Relaxed structures: CaPd4In2Sn

One point defect at a time was put into CaPd4In2Sn: In-on-Pd antisite (14-fold site); Ca-on-In antisite. The perfect cell has 32 atoms. Its lattice was held, and the atoms relaxed.

CaPd4In2Sn (R-3m), relaxed in r2SCAN:
{"group": "R-3m", "cell": {"a": 4.71, "c": 23.045}, "sites": [["Ca", "3a", 0, 0, 0], ["In", "6c", 0, 0, 0.255], ["Pd", "6c", 0, 0, 0.1318], ["Pd", "6c", 0, 0, 0.3843], ["Sn", "3b", 0, 0, 0.5]]}

A neutral In-on-Pd antisite (14-fold site) in CaPd4In2Sn (R-3m), 32-atom cell, relaxed in r2SCAN:
{"group": "R3m", "cell": {"a": 9.42, "c": 23.045}, "sites": [["Ca", "3a", 0, 0, 0.9967], ["Ca", "9b", 0.1716, 0.3431, 0.3325], ["In", "3a", 0, 0, 0.128], ["In", "3a", 0, 0, 0.2572], ["In", "3a", 0, 0, 0.7446], ["In", "9b", 0.0017, 0.5008, 0.2552], ["In", "9b", 0.1729, 0.3457, 0.076], ["Pd", "3a", 0, 0, 0.3773], ["Pd", "3a", 0, 0, 0.6096], ["Pd", "3a", 0, 0, 0.8731], ["Pd", "9b", 0.0029, 0.5015, 0.1299], ["Pd", "9b", 0.0042, 0.5021, 0.8666], ["Pd", "9b", 0.1685, 0.337, 0.9526], ["Pd", "9b", 0.169, 0.338, 0.7221], ["Sn", "3a", 0, 0, 0.4958], ["Sn", "9b", 0.0184, 0.5092, 0.5043]]}

A neutral In-on-Pd antisite (14-fold site) in CaPd4In2Sn (R-3m), 32-atom cell, relaxed in PBEsol:
{"group": "R3m", "cell": {"a": 9.357, "c": 22.81}, "sites": [["Ca", "3a", 0, 0, 0.9966], ["Ca", "9b", 0.1694, 0.3387, 0.3327], ["In", "3a", 0, 0, 0.1283], ["In", "3a", 0, 0, 0.2581], ["In", "3a", 0, 0, 0.7441], ["In", "9b", 0.0024, 0.5012, 0.2556], ["In", "9b", 0.1719, 0.3438, 0.076], ["Pd", "3a", 0, 0, 0.3803], ["Pd", "3a", 0, 0, 0.6153], ["Pd", "3a", 0, 0, 0.8727], ["Pd", "9b", 0.0046, 0.5023, 0.8672], ["Pd", "9b", 0.0052, 0.5026, 0.13], ["Pd", "9b", 0.1678, 0.3355, 0.952], ["Pd", "9b", 0.168, 0.3361, 0.7188], ["Sn", "3a", 0, 0, 0.4994], ["Sn", "9b", 0.0186, 0.5093, 0.5027]]}

A neutral Ca-on-In antisite in CaPd4In2Sn (R-3m), 32-atom cell, relaxed in r2SCAN:
{"group": "R3m", "cell": {"a": 9.42, "c": 23.045}, "sites": [["Ca", "3a", 0, 0, 0], ["Ca", "3a", 0, 0, 0.2484], ["Ca", "9b", 0.1718, 0.3436, 0.334], ["In", "3a", 0, 0, 0.747], ["In", "9b", 0.1671, 0.3343, 0.5879], ["In", "9b", 0.1683, 0.3366, 0.0777], ["Pd", "3a", 0, 0, 0.1249], ["Pd", "3a", 0, 0, 0.3797], ["Pd", "3a", 0, 0, 0.6092], ["Pd", "3a", 0, 0, 0.8689], ["Pd", "9b", 0.0049, 0.5024, 0.6212], ["Pd", "9b", 0.1673, 0.3345, 0.7211], ["Pd", "9b", 0.1695, 0.3391, 0.4646], ["Pd", "9b", 0.1735, 0.347, 0.1992], ["Sn", "3a", 0, 0, 0.4948], ["Sn", "9b", 0.1669, 0.3339, 0.8366]]}

A neutral Ca-on-In antisite in CaPd4In2Sn (R-3m), 32-atom cell, relaxed in PBEsol:
{"group": "R3m", "cell": {"a": 9.357, "c": 22.81}, "sites": [["Ca", "3a", 0, 0, 0.2489], ["Ca", "3a", 0, 0, 0.999], ["Ca", "9b", 0.1687, 0.3373, 0.3343], ["In", "3a", 0, 0, 0.7455], ["In", "9b", 0.0006, 0.5003, 0.2551], ["In", "9b", 0.1675, 0.3349, 0.0777], ["Pd", "3a", 0, 0, 0.1245], ["Pd", "3a", 0, 0, 0.3843], ["Pd", "3a", 0, 0, 0.6165], ["Pd", "3a", 0, 0, 0.8672], ["Pd", "9b", 0.0059, 0.5029, 0.6199], ["Pd", "9b", 0.1669, 0.3338, 0.718], ["Pd", "9b", 0.1683, 0.3366, 0.4648], ["Pd", "9b", 0.1723, 0.3446, 0.2], ["Sn", "3a", 0, 0, 0.4997], ["Sn", "9b", 0.1673, 0.3346, 0.835]]}
